Computed properties of Sc2Nb2AuAg (Cm)

The starting structure is that of Zr2Au (I4/mmm), with Zr replaced by equal parts of Sc and Nb and half of the Au replaced by Ag in one ordered arrangement.

The DFT code relaxed the cell in PBE, with the DFT code's soft PAW datasets, plane waves to 420 eV, Gaussian smearing of 0.1 eV. A copy was also relaxed with the machine-learned potential PET-OMat-S.

Computing times, on virtual CPUs of a shared Intel Xeon (Granite Rapids) server
Method | k-points | One run
PBE | 11×11×6 | 76 s on 4 CPUs
r2SCAN | 11×11×6 | 76 s on 4 CPUs
PET-OMat-S | n/a | under 1 s on 1 CPU
One run is the wall time to compute the 6-atom cell from scratch, at fixed geometry with those k-points, plus any analysis of its bands, orbitals and charges, which differs between methods.

The density of states is a broadened average over interpolated bands, and can be 20% or more from the value at the Fermi level itself.

The crystal is monoclinic (Cm). Its primitive cell in POSCAR format:
Sc2Nb2AuAg
1.0
0 -3.026 0
-6.5146 1.513 -0.2789
1.6432 0 -5.803
Sc Nb Ag Au
2 2 1 1
Direct
0.3354 0.6708 0.6651
0.3336 0.6672 0.1693
0.6646 0.3291 0.8297
0.6625 0.325 0.3339
0.0025 0.0051 0.001
0.0014 0.0028 0.5009

Formation energy (eV/atom): PBE gives −0.109, PET-OMat-S gives −0.121
Volume per atom (Å³): PBE gives 19.30, PET-OMat-S gives 19.37
Bulk modulus (GPa): PBE gives 110, PET-OMat-S gives 103
Density of states at E_F (states/eV per atom): PBE gives 0.78
Shear modulus (GPa): PBE gives 39, PET-OMat-S gives 34
Highest phonon at Γ (cm⁻¹): PBE gives 267, PET-OMat-S gives 269

It has no band gap in PBE, and the states at the Fermi level are mainly Nb d and Sc d.

At 0 K, PBE finds no imaginary vibration at the zone centre.